Monoclinic Pb4MnS2Te3 from first principles

Pb4MnS2Te3 was derived from Pb4SnS2Te3 (C2/m; itself made from PbTe by substitution) by replacing Sn by Mn.

The geometry is from PBEsol (GPAW, 550 eV cutoff) under symmetry constraints. Single-point runs followed with AM05+U (VASP; U = 4.5 eV on Mn d, U = 7.5 eV on Zn d). Values from the machine-learned potential PET-OMat-S follow a separate relaxation.

Computing times, on virtual CPUs of a shared server
Method | k-points | One run
PBEsol (GPAW) | 5×5×4 | 4.9 min on 8 CPUs
AM05+U (VASP) | 5×5×4 | not given
PET-OMat-S | n/a | under 1 s on 1 CPU
One run is the wall time to compute the 10-atom cell from scratch, at fixed geometry with those k-points, plus any analysis of its bands, orbitals and charges, which differs between methods.

A machine-learned potential finds that this structure, once disturbed, distorts and gains at least 9 meV per atom. Spin-orbit coupling is left out of the properties listed below, though the crystal holds Pb and Te. The formation energy's elemental references include antiferromagnetic fcc Mn and the S8 molecule. The spins were started parallel, and another order may lie lower.

Property | PBEsol | AM05+U | PET-OMat-S
Band gap (eV) | 0.05 | 0.16 | n/a
Formation energy (eV/atom) | −0.298 | n/a | −0.358
Spin moment per atom (μB) | 0.50 | 0.50 | n/a
Volume per atom (Å³) | 28.13 | n/a | 30.33

The PBEsol gap is so narrow that the bands may be crossed or inverted.

At 0 K, PET-OMat-S finds it unstable, with imaginary vibration at the zone centre (down to 69i cm⁻¹).

data_Pb4MnS2Te3
_symmetry_space_group_name_H-M 'C2/m'
_symmetry_Int_Tables_number 12
_cell_length_a 13.453
_cell_length_b 6.129
_cell_length_c 9.441
_cell_angle_alpha 90
_cell_angle_beta 133.72
_cell_angle_gamma 90
loop_
_atom_site_label
_atom_site_fract_x
_atom_site_fract_y
_atom_site_fract_z
S1 0.7474 0 0.1574
Mn1 0 0.5 0
Te1 0.6066 0 0.385
Te2 0 0 0
Pb1 0.0929 0 0.4212
Pb2 0.2937 0 0.181